Relaxed structures: TiMoN2

One point defect at a time was put into TiMoN2: N vacancy (site 2 of 4); Mo vacancy (site 1 of 2). The perfect cell has 32 atoms. Its lattice was held, and the atoms relaxed.

TiMoN2 (P3m1), spin-polarized, relaxed in PBE (VASP):
{"group": "P3m1", "cell": {"a": 2.876, "c": 11.117}, "sites": [["Mo", "1a", 0, 0, 0.247], ["Mo", "1a", 0, 0, 0.5047], ["N", "1b", "1/3", "2/3", 0.1229], ["N", "1b", "1/3", "2/3", 0.3687], ["N", "1c", "2/3", "1/3", 0.6293], ["N", "1c", "2/3", "1/3", 0.8774], ["Ti", "1a", 0, 0, 0.7538], ["Ti", "1a", 0, 0, 0.9963]]}

A neutral N vacancy (site 2 of 4) in TiMoN2 (P3m1), 32-atom cell, spin-polarized, relaxed in PBE (VASP):
{"group": "P3m1", "cell": {"a": 5.752, "c": 11.117}, "sites": [["Mo", "1c", "2/3", "1/3", 0.2469], ["Mo", "1c", "2/3", "1/3", 0.5056], ["Mo", "3d", 0.1661, 0.3323, 0.2466], ["Mo", "3d", 0.1729, 0.3458, 0.5016], ["N", "1a", 0, 0, 0.8724], ["N", "1b", "1/3", "2/3", 0.123], ["N", "1b", "1/3", "2/3", 0.3712], ["N", "3d", 0.0014, 0.5007, 0.6298], ["N", "3d", 0.0016, 0.5008, 0.8774], ["N", "3d", 0.3327, 0.1663, 0.3699], ["N", "3d", 0.3331, 0.1666, 0.1222], ["Ti", "1c", "2/3", "1/3", 0.7537], ["Ti", "1c", "2/3", "1/3", 0.9963], ["Ti", "3d", 0.1652, 0.3304, 0.9966], ["Ti", "3d", 0.1702, 0.3404, 0.7564]]}

A neutral Mo vacancy (site 1 of 2) in TiMoN2 (P3m1), 32-atom cell, spin-polarized, relaxed in PBE (VASP):
31
Lattice="5.7515 0 0 -2.8758 4.981 0 0 0 11.1169" pbc="T T T"
Ti 5.739 0.005 0.242
N -0.013 1.75 1.274
N -1.378 4.114 1.275
N 1.352 4.114 1.274
N 2.863 1.666 1.424
Mo -1.432 2.507 2.751
Mo 1.407 2.506 2.751
Mo -0.013 4.965 2.751
N -0.013 1.687 4.149
N 2.863 1.666 4.065
N -1.433 4.146 4.149
N 1.407 4.146 4.149
Mo 5.737 0.006 5.452
Mo 2.863 0.067 5.605
Mo 1.478 2.465 5.605
Mo 4.248 2.465 5.605
N 1.424 0.835 7.016
N 4.302 0.835 7.017
N -0.013 3.326 6.972
N 2.863 3.327 7.016
Ti 2.863 0.003 8.389
Ti 5.738 0.005 8.435
Ti 1.423 2.497 8.389
Ti 4.303 2.497 8.389
N 1.419 0.832 9.803
N 4.307 0.832 9.803
N -0.013 3.326 9.783
N 2.863 3.333 9.803
Ti -1.436 2.504 11.084
Ti 1.41 2.504 11.084
Ti -0.013 4.969 11.084
